Relaxed structures: RbCaCl3

Films of RbCaCl3 with (11-20) faces were cut to different thicknesses. Each has the bulk's composition, and bare surfaces. The in-plane lattice was held at the bulk's, and all atoms relaxed.

RbCaCl3 (R3c), relaxed in HSE06:
{"group": "R3c", "cell": {"a": 7.632, "c": 18.379}, "sites": [["Ca", "6a", 0, 0, 0.2477], ["Cl", "18b", 0.1035, 0.3337, 0.3308], ["Rb", "6a", 0, 0, 0.4985]]}

The (11-20) surface of RbCaCl3 (R3c), 3.8 Å film, relaxed in HSE06:
10
Lattice="7.5439 0.0199 0 -0.2057 10.7293 0 0 0 16.2847" pbc="T T F"
Cl 2.279 2.601 6.942
Cl 5.126 8.197 6.963
Cl -0.06 5.39 7.822
Rb 3.696 5.4 7.936
Ca -0.017 2.707 8.134
Ca -0.12 8.071 8.151
Rb 3.799 0.035 8.349
Cl 0.043 0.026 8.462
Cl 5.229 2.832 9.321
Cl 2.176 7.966 9.343

The (11-20) surface of RbCaCl3 (R3c), 3.8 Å film, relaxed in PBEsol:
10
Lattice="7.4167 -0.0001 0 -0.2302 10.5674 0 0 0 16.2847" pbc="T T F"
Cl 2.254 2.543 6.952
Cl 4.999 8.073 6.971
Cl -0.073 5.309 7.777
Rb 3.619 5.308 7.923
Ca -0.024 2.666 8.134
Ca -0.139 7.949 8.151
Rb 3.734 0.025 8.362
Cl 0.042 0.025 8.508
Cl 5.114 2.789 9.313
Cl 2.139 7.826 9.333

The (11-20) surface of RbCaCl3 (R3c), 3.8 Å film, relaxed in r2SCAN:
10
Lattice="7.4823 -0.0042 0 -0.2381 10.6648 0 0 0 16.2847" pbc="T T F"
Cl 2.264 2.56 6.927
Cl 5.047 8.149 6.947
Cl -0.078 5.358 7.771
Rb 3.649 5.355 7.909
Ca -0.025 2.69 8.134
Ca -0.144 8.023 8.151
Rb 3.768 0.023 8.376
Cl 0.042 0.025 8.514
Cl 5.166 2.817 9.337
Cl 2.145 7.892 9.357

The (11-20) surface of RbCaCl3 (R3c), 7.5 Å film, relaxed in HSE06:
20
Lattice="7.5439 0.0199 0 -0.2057 10.7293 0 0 0 20.0502" pbc="T T F"
Cl 2.23 2.577 6.737
Cl 5.177 8.221 6.737
Rb 3.703 5.399 7.396
Cl -0.069 5.389 7.831
Rb 3.806 0.035 7.992
Ca 0.263 2.761 8.431
Ca 7.144 8.038 8.431
Cl 0.034 0.025 8.6
Cl 5.183 2.916 9.202
Cl 2.223 7.883 9.202
Cl 1.411 2.906 10.848
Cl 5.995 7.893 10.848
Cl 3.806 0.035 11.45
Ca 4.035 2.771 11.619
Ca 3.372 8.028 11.619
Rb 0.034 0.025 12.059
Cl 3.703 5.399 12.22
Rb -0.069 5.389 12.654
Cl 6.002 2.587 13.313
Cl 1.405 8.211 13.313

The (11-20) surface of RbCaCl3 (R3c), 7.5 Å film, relaxed in PBEsol:
20
Lattice="7.4167 -0.0001 0 -0.2302 10.5674 0 0 0 20.0502" pbc="T T F"
Cl 2.226 2.527 6.779
Cl 5.028 8.088 6.779
Rb 3.627 5.308 7.497
Cl -0.081 5.308 7.823
Rb 3.742 0.024 8.069
Ca 0.259 2.719 8.43
Ca 6.994 7.897 8.43
Cl 0.034 0.024 8.615
Cl 5.088 2.863 9.226
Cl 2.166 7.753 9.226
Cl 1.38 2.863 10.824
Cl 5.874 7.753 10.824
Cl 3.742 0.024 11.435
Ca 3.967 2.719 11.62
Ca 3.286 7.897 11.62
Rb 0.034 0.024 11.981
Cl 3.627 5.308 12.227
Rb -0.082 5.308 12.553
Cl 5.934 2.527 13.272
Cl 1.32 8.088 13.272

The (11-20) surface of RbCaCl3 (R3c), 7.5 Å film, relaxed in r2SCAN:
20
Lattice="7.4823 -0.0042 0 -0.2381 10.6648 0 0 0 20.0502" pbc="T T F"
Cl 2.258 2.552 6.74
Cl 5.054 8.158 6.74
Rb 3.656 5.355 7.538
Cl -0.085 5.357 7.803
Rb 3.775 0.022 8.074
Ca 0.256 2.74 8.382
Ca 7.056 7.97 8.382
Cl 0.034 0.025 8.569
Cl 5.155 2.884 9.268
Cl 2.157 7.826 9.268
Cl 1.414 2.886 10.782
Cl 5.898 7.824 10.782
Cl 3.775 0.022 11.481
Ca 3.997 2.738 11.668
Ca 3.315 7.972 11.668
Rb 0.034 0.025 11.976
Cl 3.656 5.355 12.247
Rb -0.085 5.357 12.512
Cl 5.999 2.55 13.31
Cl 1.313 8.16 13.31

The (11-20) surface of RbCaCl3 (R3c), 11.3 Å film, relaxed in HSE06:
30
Lattice="7.5439 0.0199 0 -0.2057 10.7293 0 0 0 23.8157" pbc="T T F"
Cl 2.356 2.63 6.773
Cl 5.049 8.162 6.777
Cl -0.063 5.39 7.789
Rb 3.697 5.399 7.901
Rb 3.807 0.035 8.142
Ca 0.196 2.743 8.223
Ca 7.209 8.055 8.226
Cl 0.031 0.025 8.299
Cl 5.278 2.863 9.534
Cl 2.127 7.94 9.538
Cl 1.425 2.869 10.567
Cl 5.985 7.93 10.572
Cl 3.806 0.036 11.61
Rb 0.038 0.025 11.745
Ca 3.756 2.718 11.907
Ca 3.653 8.083 11.909
Rb -0.065 5.389 12.071
Cl 3.703 5.4 12.206
Cl 6.087 2.566 13.244
Cl 1.322 8.233 13.249
Cl 2.23 2.575 14.278
Cl 5.175 8.228 14.282
Cl -0.072 5.389 15.516
Ca 7.312 2.69 15.59
Ca 0.093 8.108 15.593
Rb 3.705 5.399 15.674
Rb 3.8 0.034 15.915
Cl 0.04 0.026 16.027
Cl 5.152 2.798 17.039
Cl 2.253 7.995 17.043

The (11-20) surface of RbCaCl3 (R3c), 11.3 Å film, relaxed in PBEsol:
30
Lattice="7.4167 -0.0001 0 -0.2302 10.5674 0 0 0 23.8157" pbc="T T F"
Cl 2.348 2.581 6.857
Cl 4.903 8.028 6.861
Cl -0.074 5.309 7.817
Rb 3.62 5.307 8.023
Rb 3.743 0.024 8.239
Ca 0.184 2.7 8.253
Ca 7.068 7.915 8.256
Cl 0.03 0.024 8.374
Cl 5.184 2.811 9.58
Cl 2.068 7.809 9.585
Cl 1.383 2.83 10.579
Cl 5.873 7.787 10.584
Cl 3.741 0.025 11.614
Rb 0.038 0.024 11.75
Ca 3.685 2.667 11.907
Ca 3.57 7.951 11.909
Rb -0.078 5.308 12.065
Cl 3.626 5.309 12.201
Cl 5.988 2.503 13.231
Cl 1.268 8.113 13.237
Cl 2.183 2.526 14.231
Cl 5.069 8.095 14.235
Cl -0.085 5.308 15.442
Ca 7.183 2.631 15.559
Rb 3.628 5.308 15.577
Ca 0.069 7.984 15.563
Rb 3.735 0.023 15.793
Cl 0.041 0.025 15.998
Cl 5.018 2.745 16.954
Cl 2.233 7.865 16.959

The (11-20) surface of RbCaCl3 (R3c), 11.3 Å film, relaxed in r2SCAN:
30
Lattice="7.4823 -0.0042 0 -0.2381 10.6648 0 0 0 23.8157" pbc="T T F"
Cl 2.371 2.613 6.8
Cl 4.939 8.09 6.804
Cl -0.079 5.358 7.835
Rb 3.649 5.354 8.051
Rb 3.776 0.022 8.215
Ca 0.185 2.718 8.205
Ca 7.126 7.991 8.208
Cl 0.03 0.025 8.331
Cl 5.245 2.817 9.574
Cl 2.066 7.899 9.578
Cl 1.413 2.837 10.543
Cl 5.902 7.872 10.548
Cl 3.775 0.023 11.659
Rb 0.038 0.024 11.786
Ca 3.717 2.69 11.907
Ca 3.597 8.022 11.909
Rb -0.082 5.357 12.029
Cl 3.656 5.356 12.157
Cl 6.021 2.54 13.268
Cl 1.294 8.17 13.273
Cl 2.185 2.566 14.237
Cl 5.126 8.149 14.241
Cl -0.089 5.357 15.485
Ca 7.245 2.659 15.608
Rb 3.657 5.355 15.601
Ca 0.066 8.05 15.611
Rb 3.768 0.022 15.765
Cl 0.04 0.025 15.981
Cl 5.058 2.758 17.011
Cl 2.252 7.946 17.016

The (11-20) surface of RbCaCl3 (R3c), 15.1 Å film, relaxed in HSE06:
40
Lattice="7.5439 0.0199 0 -0.2057 10.7293 0 0 0 27.5811" pbc="T T F"
Cl 2.41 2.645 6.771
Cl 4.996 8.143 6.77
Cl -0.055 5.391 7.826
Rb 3.694 5.4 7.978
Rb 3.813 0.035 8.146
Ca 0.254 2.739 8.221
Ca 7.152 8.058 8.221
Cl 0.022 0.025 8.263
Cl 5.359 2.859 9.554
Cl 2.048 7.956 9.554
Cl 1.508 2.843 10.554
Cl 5.899 7.943 10.554
Cl 3.816 0.036 11.605
Rb 0.029 0.022 11.759
Ca 3.874 2.714 11.893
Ca 3.533 8.088 11.893
Rb -0.063 5.388 12.001
Cl 3.695 5.401 12.14
Cl 6.161 2.576 13.364
Cl 1.248 8.228 13.364
Cl 2.389 2.566 14.217
Cl 5.02 8.238 14.217
Cl -0.077 5.391 15.441
Rb 3.709 5.398 15.58
Ca 0.102 2.704 15.688
Ca 7.305 8.098 15.688
Rb 3.801 0.032 15.822
Cl 0.044 0.026 15.976
Cl 5.28 2.853 17.027
Cl 2.127 7.933 17.027
Cl 1.587 2.849 18.027
Cl 5.819 7.966 18.027
Cl 3.794 0.035 19.318
Rb 0.041 0.025 19.436
Ca 4.026 2.749 19.36
Ca 3.38 8.048 19.36
Rb -0.078 5.39 19.603
Cl 3.716 5.401 19.755
Cl 6.182 2.655 20.81
Cl 1.224 8.133 20.811

The (11-20) surface of RbCaCl3 (R3c), 15.1 Å film, relaxed in PBEsol:
40
Lattice="7.4167 -0.0001 0 -0.2302 10.5674 0 0 0 27.5811" pbc="T T F"
Cl 2.4 2.595 6.878
Cl 4.853 8.014 6.878
Cl -0.073 5.309 7.874
Rb 3.621 5.308 8.11
Rb 3.746 0.024 8.265
Ca 0.243 2.698 8.281
Ca 7.01 7.917 8.281
Cl 0.025 0.025 8.375
Cl 5.258 2.808 9.613
Cl 1.995 7.819 9.614
Cl 1.464 2.81 10.599
Cl 5.79 7.797 10.599
Cl 3.749 0.025 11.629
Rb 0.03 0.023 11.79
Ca 3.803 2.664 11.916
Ca 3.451 7.954 11.916
Rb -0.077 5.307 12.031
Cl 3.621 5.309 12.18
Cl 6.055 2.512 13.372
Cl 1.199 8.107 13.372
Cl 2.347 2.512 14.209
Cl 4.908 8.107 14.209
Cl -0.087 5.309 15.401
Rb 3.631 5.307 15.55
Ca 0.095 2.664 15.665
Ca 7.159 7.954 15.665
Rb 3.738 0.023 15.791
Cl 0.04 0.025 15.953
Cl 5.172 2.81 16.982
Cl 2.082 7.797 16.982
Cl 1.55 2.808 17.968
Cl 5.703 7.818 17.967
Cl 3.734 0.025 19.206
Rb 0.038 0.024 19.316
Ca 3.951 2.698 19.3
Ca 3.302 7.917 19.3
Rb -0.088 5.308 19.471
Cl 3.635 5.309 19.707
Cl 6.108 2.595 20.703
Cl 1.144 8.014 20.703

The (11-20) surface of RbCaCl3 (R3c), 15.1 Å film, relaxed in r2SCAN:
40
Lattice="7.4823 -0.0042 0 -0.2381 10.6648 0 0 0 27.5811" pbc="T T F"
Cl 2.421 2.628 6.806
Cl 4.889 8.073 6.805
Cl -0.073 5.358 7.872
Rb 3.648 5.356 8.123
Rb 3.781 0.023 8.224
Ca 0.241 2.717 8.214
Ca 7.07 7.992 8.214
Cl 0.022 0.025 8.306
Cl 5.318 2.815 9.592
Cl 1.993 7.91 9.593
Cl 1.492 2.817 10.544
Cl 5.82 7.88 10.544
Cl 3.784 0.024 11.652
Rb 0.029 0.022 11.794
Ca 3.831 2.687 11.902
Ca 3.482 8.025 11.902
Rb -0.08 5.355 11.983
Cl 3.648 5.356 12.134
Cl 6.095 2.549 13.377
Cl 1.219 8.165 13.378
Cl 2.354 2.551 14.204
Cl 4.96 8.163 14.203
Cl -0.093 5.358 15.447
Rb 3.661 5.353 15.598
Ca 0.09 2.689 15.679
Ca 7.223 8.023 15.679
Rb 3.77 0.02 15.787
Cl 0.043 0.026 15.929
Cl 5.233 2.815 17.037
Cl 2.079 7.882 17.037
Cl 1.577 2.817 17.989
Cl 5.734 7.908 17.989
Cl 3.763 0.023 19.275
Rb 0.04 0.025 19.357
Ca 3.982 2.714 19.367
Ca 3.329 7.994 19.367
Rb -0.093 5.358 19.459
Cl 3.668 5.356 19.709
Cl 6.163 2.625 20.776
Cl 1.148 8.075 20.776
